Orthorhombic CdCuGe from first principles

The starting structure is that of Al2Cu (I4/mcm), with Al replaced by equal parts of Cd and Ge in one ordered arrangement.

How was it computed?
GPAW relaxed the cell in PBEsol, with GPAW's PBE PAW data sets, plane waves to 550 eV, Gaussian smearing of 0.1 eV. A copy was also relaxed with the machine-learned potential PET-MAD-S 1.6.

Computing times, on virtual CPUs of a shared server
Method | k-points | One run
PBEsol (GPAW) | 10×10×10 | 4.7 min on 2 CPUs
PET-MAD-S 1.6 | n/a | under 1 s on 1 CPU
One run is the wall time to compute the 6-atom cell from scratch, at fixed geometry with those k-points, plus any analysis of its bands, orbitals and charges, which differs between methods.

The density of states is a broadened average over interpolated bands, and can be 20% or more from the value at the Fermi level itself.

Where are the atoms?
data_CdCuGe
_symmetry_space_group_name_H-M 'Ima2'
_symmetry_Int_Tables_number 46
_cell_length_a 5.06
_cell_length_b 6.315
_cell_length_c 6.199
_cell_angle_alpha 90
_cell_angle_beta 90
_cell_angle_gamma 90
loop_
_atom_site_label
_atom_site_fract_x
_atom_site_fract_y
_atom_site_fract_z
Cu1 0 0 0.7632
Ge1 0.25 0.1774 0.0846
Cd1 0.75 0.1475 0.4022

What does the calculation predict?
Formation energy (eV/atom): PBEsol gives 0.067, PET-MAD-S 1.6 gives 0.146
Volume per atom (Å³): PBEsol gives 16.51, PET-MAD-S 1.6 gives 16.80
Bulk modulus (GPa): PET-MAD-S 1.6 gives 89
Density of states at E_F (states/eV per atom): PBEsol gives 0.32

It has no band gap in PBEsol.

What is known of its stability?
At 0 K, PET-MAD-S 1.6 finds no imaginary vibration in a supercell of 48 atoms. In PBEsol it is unstable against its elements.